Relaxed structures: KBe2BO3F2

In KBe2BO3F2, one B atom in 4 was replaced by Si or Ge. All runs used one cell of 36 atoms, in which the atoms and the lattice relaxed.

Si substituting for B in KBe2BO3F2 (R32), 1 in 4, spin-polarized, relaxed in PBE (VASP):
{"group": "R3", "cell": {"a": 9.01, "c": 19.675}, "sites": [["B", "9b", 0.0006, 0.5036, 0.5044], ["Be", "3a", 0, 0, 0.2003], ["Be", "3a", 0, 0, 0.8091], ["Be", "9b", 0, 0.4966, 0.1969], ["Be", "9b", 0.0162, 0.5071, 0.8043], ["F", "3a", 0, 0, 0.2786], ["F", "3a", 0, 0, 0.7305], ["F", "9b", 0.0141, 0.5012, 0.2751], ["F", "9b", 0.0275, 0.5237, 0.7261], ["K", "3a", 0, 0, 0.9944], ["K", "9b", 0.1667, 0.8258, 0.3328], ["O", "9b", 0.0103, 0.6764, 0.8367], ["O", "9b", 0.0168, 0.1788, 0.8391], ["O", "9b", 0.1626, 0.4954, 0.1598], ["O", "9b", 0.1717, 0.4874, 0.8375], ["Si", "3a", 0, 0, 0.4643]]}

Ge substituting for B in KBe2BO3F2 (R32), 1 in 4, spin-polarized, relaxed in PBE (VASP):
{"group": "R3", "cell": {"a": 9.058, "c": 19.521}, "sites": [["B", "9b", 0.0007, 0.5048, 0.5052], ["Be", "3a", 0, 0, 0.201], ["Be", "3a", 0, 0, 0.8101], ["Be", "9b", 0.0185, 0.5076, 0.8049], ["Be", "9b", 0.1633, 0.3348, 0.5303], ["F", "3a", 0, 0, 0.2801], ["F", "3a", 0, 0, 0.7307], ["F", "9b", 0.0133, 0.4994, 0.276], ["F", "9b", 0.027, 0.5275, 0.7259], ["Ge", "3a", 0, 0, 0.4552], ["K", "3a", 0, 0, 0.9947], ["K", "9b", 0.1682, 0.819, 0.3302], ["O", "9b", 0.0099, 0.6758, 0.8379], ["O", "9b", 0.0191, 0.1789, 0.8402], ["O", "9b", 0.1549, 0.4873, 0.1598], ["O", "9b", 0.1738, 0.4873, 0.8378]]}
